Relaxed structures: MgCu4Sn

A uniaxial stress strained MgCu4Sn along [110]. Positive strain is tensile. The atoms and the rest of the lattice relaxed, so that the only stress is the imposed one.

MgCu4Sn (F-43m), -2% uniaxial strain along [110], relaxed in r2SCAN (VASP):
{"group": "Imm2", "cell": {"a": 4.845, "b": 4.963, "c": 7.04}, "sites": [["Cu", "4c", 0.2493, 0, 0.3759], ["Cu", "4d", 0, 0.2492, 0.6244], ["Mg", "2b", 0, 0.5, 0.2485], ["Sn", "2a", 0, 0, 0.0009]]}

MgCu4Sn (F-43m), -2% uniaxial strain along [110], relaxed in PBEsol (VASP):
{"group": "Imm2", "cell": {"a": 4.829, "b": 4.946, "c": 7.019}, "sites": [["Cu", "4c", 0.2495, 0, 0.3758], ["Cu", "4d", 0, 0.2494, 0.6245], ["Mg", "2b", 0, 0.5, 0.2486], ["Sn", "2a", 0, 0, 0.0009]]}

MgCu4Sn (F-43m), -1% uniaxial strain along [110], relaxed in r2SCAN (VASP):
{"group": "Imm2", "cell": {"a": 4.894, "b": 4.953, "c": 7.015}, "sites": [["Cu", "4c", 0.2492, 0, 0.3757], ["Cu", "4d", 0, 0.2491, 0.6245], ["Mg", "2b", 0, 0.5, 0.2493], ["Sn", "2a", 0, 0, 0.0004]]}

MgCu4Sn (F-43m), -1% uniaxial strain along [110], relaxed in PBEsol (VASP):
{"group": "Imm2", "cell": {"a": 4.879, "b": 4.937, "c": 6.994}, "sites": [["Cu", "4c", 0.2493, 0, 0.3756], ["Cu", "4d", 0, 0.2493, 0.6245], ["Mg", "2b", 0, 0.5, 0.2493], ["Sn", "2a", 0, 0, 0.0005]]}

MgCu4Sn (F-43m), +1% uniaxial strain along [110], relaxed in r2SCAN (VASP):
{"group": "Imm2", "cell": {"a": 4.936, "b": 4.993, "c": 6.97}, "sites": [["Cu", "4c", 0.2489, 0, 0.3754], ["Cu", "4d", 0, 0.2488, 0.6247], ["Mg", "2b", 0, 0.5, 0.2493], ["Sn", "2a", 0, 0, 0.0005]]}

MgCu4Sn (F-43m), +1% uniaxial strain along [110], relaxed in PBEsol (VASP):
{"group": "Imm2", "cell": {"a": 4.92, "b": 4.977, "c": 6.945}, "sites": [["Cu", "4c", 0.249, 0, 0.3753], ["Cu", "4d", 0, 0.249, 0.6248], ["Mg", "2b", 0, 0.5, 0.2494], ["Sn", "2a", 0, 0, 0.0005]]}

MgCu4Sn (F-43m), +2% uniaxial strain along [110], relaxed in r2SCAN (VASP):
{"group": "Imm2", "cell": {"a": 4.929, "b": 5.043, "c": 6.947}, "sites": [["Cu", "4c", 0.2488, 0, 0.3753], ["Cu", "4d", 0, 0.2486, 0.6249], ["Mg", "2b", 0, 0.5, 0.2486], ["Sn", "2a", 0, 0, 0.0009]]}

MgCu4Sn (F-43m), +2% uniaxial strain along [110], relaxed in PBEsol (VASP):
{"group": "Imm2", "cell": {"a": 4.913, "b": 5.027, "c": 6.922}, "sites": [["Cu", "4c", 0.2489, 0, 0.3752], ["Cu", "4d", 0, 0.2487, 0.625], ["Mg", "2b", 0, 0.5, 0.2487], ["Sn", "2a", 0, 0, 0.0009]]}

MgCu4Sn (F-43m), +2% uniaxial strain along [110], other dimensions held, relaxed in r2SCAN (VASP):
{"group": "Imm2", "cell": {"a": 4.944, "b": 5.043, "c": 6.992}, "sites": [["Cu", "4c", 0.2488, 0, 0.3756], ["Cu", "4d", 0, 0.2487, 0.6247], ["Mg", "2b", 0, 0.5, 0.2487], ["Sn", "2a", 0, 0, 0.0008]]}

MgCu4Sn (F-43m), +2% uniaxial strain along [110], other dimensions held, relaxed in PBEsol (VASP):
{"group": "Imm2", "cell": {"a": 4.928, "b": 5.027, "c": 6.969}, "sites": [["Cu", "4c", 0.249, 0, 0.3753], ["Cu", "4d", 0, 0.2488, 0.6249], ["Mg", "2b", 0, 0.5, 0.2488], ["Sn", "2a", 0, 0, 0.0009]]}
